Relaxed structures: Ta2WMoS8

In Ta2WMoS8, one S atom in 16 (site 4 of 4) was replaced by As or Br. All runs used one cell of 24 atoms, in which the atoms and the lattice relaxed.

Ta2WMoS8 (Imm2), relaxed in vdW-DF2 (VASP):
{"group": "Imm2", "cell": {"a": 3.36, "b": 25.605, "c": 5.821}, "sites": [["Mo", "2a", 0, 0, 0.6682], ["S", "4d", 0, 0.0609, 0.3318], ["S", "4d", 0, 0.1874, 0.6667], ["S", "4d", 0, 0.3125, 0.6667], ["S", "4d", 0, 0.4389, 0.3347], ["Ta", "4d", 0, 0.25, 0.3334], ["W", "2b", 0, 0.5, 0.6648]]}

As substituting for S (site 4 of 4) in Ta2WMoS8 (Imm2), 1 in 16, relaxed in r2SCAN+D3(BJ) (our DFT code):
24
Lattice="-6.5224 0.0003 0.0001 3.2613 -0.0037 -5.6525 -1.63 -12.2118 -2.8337" pbc="T T T"
Mo -3.275 -12.204 -7.541
Mo 0.013 -12.203 -7.541
S -4.892 -10.68 -6.575
S -1.631 -10.715 -6.593
Ta -1.633 -6.099 -6.606
Ta 1.636 -6.1 -6.61
W -4.892 -12.21 -4.717
W -1.631 -12.201 -4.703
S -4.888 -7.669 -4.721
S -1.632 -7.675 -4.722
S -4.897 -4.538 -4.717
S -1.622 -4.534 -4.718
S -6.508 -10.681 -3.784
S -3.276 -10.681 -3.785
Ta -3.256 -6.099 -3.775
Ta -0.002 -6.119 -3.771
As -0.001 -1.679 -3.763
S -3.262 -1.509 -3.755
S -6.52 -7.677 -1.888
S -3.261 -7.667 -1.89
S -6.52 -4.527 -1.901
S -3.261 -4.526 -1.892
S -4.894 -1.504 -0.941
S -1.63 -1.504 -0.94

As substituting for S (site 4 of 4) in Ta2WMoS8 (Imm2), 1 in 16, relaxed in rVV10 (our DFT code):
24
Lattice="-6.6098 0.0004 0.0001 3.305 -0.0042 -5.7278 -1.6516 -12.3114 -2.8725" pbc="T T T"
Mo -3.318 -12.297 -7.642
Mo 0.013 -12.296 -7.642
S -1.653 -10.787 -6.683
S -4.957 -10.748 -6.666
Ta -1.652 -6.153 -6.692
Ta 1.654 -6.154 -6.693
W -4.957 -12.301 -4.783
W -1.652 -12.294 -4.769
S -4.953 -7.751 -4.783
S -1.655 -7.754 -4.784
S -4.962 -4.566 -4.779
S -1.645 -4.565 -4.779
S -6.596 -10.749 -3.836
S -3.318 -10.749 -3.836
Ta -3.302 -6.153 -3.826
Ta 0 -6.176 -3.826
As -0.001 -1.723 -3.815
S -3.306 -1.527 -3.806
S -6.608 -7.753 -1.912
S -3.304 -7.746 -1.916
S -6.608 -4.561 -1.926
S -3.304 -4.555 -1.919
S -4.96 -1.522 -0.954
S -1.652 -1.522 -0.954

As substituting for S (site 4 of 4) in Ta2WMoS8 (Imm2), 1 in 16, relaxed in vdW-DF2 (VASP):
24
Lattice="-6.7587 -0.0034 0.0031 3.3821 0.0034 -5.8617 -1.6948 -12.7913 -2.9255" pbc="T T T"
Mo -3.395 -12.764 -7.811
Mo 0.014 -12.762 -7.813
Ta 1.714 -6.397 -6.882
S -1.692 -11.251 -6.826
S -5.071 -11.213 -6.802
Ta -1.719 -6.398 -6.848
W -5.071 -12.777 -4.886
W -1.692 -12.764 -4.872
S -5.075 -7.967 -4.882
S -1.687 -7.997 -4.892
S -5.08 -4.84 -4.879
S -1.685 -4.809 -4.889
S -6.744 -11.219 -3.92
S -3.4 -11.216 -3.921
Ta -3.354 -6.402 -3.885
Ta -0.034 -6.411 -3.854
As 0.006 -1.716 -3.91
S -3.375 -1.526 -3.897
S -6.755 -8.031 -1.94
S -3.391 -7.995 -1.936
S -6.757 -4.781 -1.945
S -3.392 -4.805 -1.936
S -5.067 -1.522 -0.984
S -1.685 -1.521 -0.986

As substituting for S (site 4 of 4) in Ta2WMoS8 (Imm2), 1 in 16, relaxed in HSE06+D3(BJ) (our DFT code):
24
Lattice="-6.4221 0.0011 0.0005 3.2115 -0.0072 -5.5622 -1.6033 -11.7294 -2.7953" pbc="T T T"
Mo 0.016 -11.733 -7.423
S -4.815 -10.21 -6.478
S -1.605 -10.246 -6.495
Ta 1.604 -5.851 -6.512
Ta -1.597 -5.849 -6.511
S -4.806 -7.428 -4.655
S -1.611 -7.431 -4.656
W -1.605 -11.728 -4.627
S -4.824 -4.286 -4.646
S -1.593 -4.285 -4.647
Mo -1.622 -0.004 -4.628
S -6.408 -10.207 -3.72
S -3.223 -10.206 -3.721
Ta 0.002 -5.886 -3.727
Ta -3.207 -5.85 -3.718
As -0.002 -1.683 -3.699
S -3.213 -1.514 -3.695
S -6.419 -7.427 -1.86
S -3.209 -7.424 -1.868
S -6.419 -4.281 -1.885
S -3.208 -4.267 -1.873
W -3.212 -0.003 -1.847
S -4.82 -1.51 -0.915
S -1.605 -1.51 -0.915

Br substituting for S (site 4 of 4) in Ta2WMoS8 (Imm2), 1 in 16, relaxed in r2SCAN+D3(BJ) (our DFT code):
24
Lattice="-6.5151 0.0008 0 3.2575 -0.0006 -5.6419 -1.6274 -12.2049 -2.8214" pbc="T T T"
Mo -3.293 -12.188 -7.537
Mo 0.039 -12.188 -7.537
S -1.627 -10.709 -6.582
S -4.883 -10.637 -6.59
Ta -1.583 -6.107 -6.607
Ta 1.583 -6.108 -6.607
W -4.884 -12.167 -4.71
W -1.627 -12.177 -4.673
S -4.876 -7.661 -4.706
S -1.639 -7.66 -4.706
S -4.875 -4.552 -4.707
S -1.64 -4.552 -4.706
S -6.527 -10.636 -3.761
S -3.242 -10.637 -3.762
Ta 0 -6.111 -3.761
Br 0 -1.75 -3.758
Ta -3.258 -6.108 -3.707
S -3.257 -1.503 -3.749
S -6.515 -7.659 -1.867
S -3.258 -7.716 -1.879
S -6.515 -4.552 -1.867
S -3.257 -4.493 -1.88
S -4.886 -1.497 -0.951
S -1.629 -1.497 -0.951

Br substituting for S (site 4 of 4) in Ta2WMoS8 (Imm2), 1 in 16, relaxed in rVV10 (our DFT code):
24
Lattice="-6.6018 0.0004 0 3.3009 -0.0003 -5.7172 -1.6497 -12.3055 -2.8589" pbc="T T T"
Mo -3.339 -12.284 -7.637
Mo 0.041 -12.284 -7.636
S -1.649 -10.783 -6.67
S -4.949 -10.708 -6.678
Ta -1.624 -6.16 -6.684
Ta 1.624 -6.161 -6.684
W -4.95 -12.263 -4.773
S -4.946 -7.744 -4.767
S -1.657 -7.744 -4.767
S -4.944 -4.575 -4.767
S -1.658 -4.575 -4.767
W -1.649 -12.272 -4.735
S -6.614 -10.707 -3.811
S -3.286 -10.708 -3.811
Ta -3.301 -6.161 -3.779
Ta 0 -6.164 -3.81
Br 0.001 -1.787 -3.809
S -3.3 -1.525 -3.799
S -3.302 -7.776 -1.904
S -6.602 -7.744 -1.897
S -6.602 -4.574 -1.896
S -3.301 -4.539 -1.905
S -4.951 -1.518 -0.964
S -1.65 -1.518 -0.964

Br substituting for S (site 4 of 4) in Ta2WMoS8 (Imm2), 1 in 16, relaxed in vdW-DF2 (VASP):
24
Lattice="-6.7545 0.0006 0.0002 3.3775 -0.0002 -5.85 -1.6874 -12.7598 -2.9247" pbc="T T T"
Mo -3.424 -12.734 -7.818
Mo 0.056 -12.734 -7.818
Ta -1.643 -6.389 -6.851
Ta 1.639 -6.39 -6.852
S -5.061 -11.151 -6.827
S -1.684 -11.249 -6.823
W -5.062 -12.709 -4.883
S -5.057 -7.969 -4.879
S -1.702 -7.969 -4.88
S -5.057 -4.809 -4.88
S -1.702 -4.808 -4.88
W -1.684 -12.72 -4.835
S -6.766 -11.151 -3.902
S -3.358 -11.152 -3.903
Ta -0.003 -6.394 -3.898
Br 0.003 -1.818 -3.896
S -3.374 -1.521 -3.882
Ta -3.379 -6.39 -3.842
S -6.757 -7.969 -1.935
S -3.38 -8.023 -1.948
S -6.757 -4.808 -1.935
S -3.379 -4.75 -1.948
S -5.065 -1.512 -0.989
S -1.685 -1.513 -0.989

Br substituting for S (site 4 of 4) in Ta2WMoS8 (Imm2), 1 in 16, relaxed in HSE06+D3(BJ) (our DFT code):
24
Lattice="-6.4073 0.0009 -0.0001 3.2036 -0.0012 -5.5481 -1.6002 -11.7513 -2.7758" pbc="T T T"
Mo -3.226 -11.736 -7.407
Mo 0.026 -11.737 -7.407
S -4.802 -10.187 -6.489
S -1.601 -10.241 -6.476
Ta -1.548 -5.882 -6.502
Ta 1.549 -5.883 -6.502
W -4.803 -11.716 -4.635
W -1.6 -11.725 -4.607
S -4.793 -7.436 -4.63
S -1.614 -7.435 -4.63
S -4.791 -4.325 -4.63
S -1.615 -4.326 -4.63
S -6.418 -10.183 -3.694
S -3.189 -10.184 -3.695
Ta 0.001 -5.886 -3.699
Br 0 -1.724 -3.701
S -3.204 -1.508 -3.694
Ta -3.203 -5.883 -3.636
S -3.204 -7.502 -1.848
S -6.407 -7.434 -1.834
S -6.407 -4.326 -1.833
S -3.203 -4.254 -1.849
S -4.804 -1.504 -0.932
S -1.603 -1.504 -0.932
